Relaxed structures: Ni2GeSi

Films of Ni2GeSi with (110) faces were cut to different thicknesses. Each has the bulk's composition, and bare surfaces. Indices refer to the conventional cell of the ordered crystal (Pmm2). On the tetragonal axes of the simpler crystal in which Si and Ge aren't told apart, (110) is of the type {110}. The in-plane lattice was held at the bulk's, and all atoms relaxed.

Ni2GeSi (Pmm2), relaxed in PBEsol (VASP):
{"group": "Pmm2", "cell": {"a": 3.175, "b": 3.218, "c": 4.731}, "sites": [["Ge", "1a", 0, 0, 0.8404], ["Ni", "1a", 0, 0, 0.3412], ["Ni", "1d", 0.5, 0.5, 0.6528], ["Si", "1d", 0.5, 0.5, 0.1655]]}

The (110) surface of Ni2GeSi (Pmm2), 4.5 Å film, relaxed in PBEsol (VASP):
8
Lattice="4.5201 0 0 0 4.7311 0 0 0 15.2534" pbc="T T F"
Ge 2.151 0.758 6.305
Ni 2.151 3.132 6.494
Si 4.411 3.957 6.616
Ni 4.411 1.615 6.684
Ni 2.151 1.615 8.57
Si 2.151 3.957 8.637
Ni 4.411 3.132 8.76
Ge 4.411 0.758 8.948

The (110) surface of Ni2GeSi (Pmm2), 6.8 Å film, relaxed in PBEsol (VASP):
12
Lattice="4.5201 0 0 0 4.7311 0 0 0 17.5069" pbc="T T F"
Ge 2.126 0.772 6.383
Si 4.387 3.944 6.524
Ni 4.387 1.63 6.56
Ni 2.128 3.125 6.636
Ge 4.375 0.755 8.753
Ni 2.115 1.592 8.753
Ni 4.375 3.128 8.753
Si 2.115 3.969 8.753
Ni 4.362 1.63 10.947
Ni 2.101 3.125 10.871
Si 4.362 3.944 10.983
Ge 2.103 0.772 11.124

The (110) surface of Ni2GeSi (Pmm2), 9.0 Å film, relaxed in PBEsol (VASP):
16
Lattice="4.5201 0 0 0 4.7311 0 0 0 19.7603" pbc="T T F"
Ge 2.069 0.772 6.331
Ni 4.329 1.644 6.587
Ni 2.068 3.122 6.586
Si 4.328 3.939 6.552
Ge 4.332 0.752 8.746
Ni 2.072 1.609 8.731
Si 2.072 3.962 8.689
Ni 4.331 3.124 8.86
Ni 2.086 3.124 10.9
Ge 2.084 0.752 11.014
Ni 4.345 1.609 11.03
Si 4.345 3.962 11.072
Ni 2.088 1.644 13.173
Ni 4.348 3.122 13.175
Si 2.088 3.939 13.209
Ge 4.348 0.772 13.43
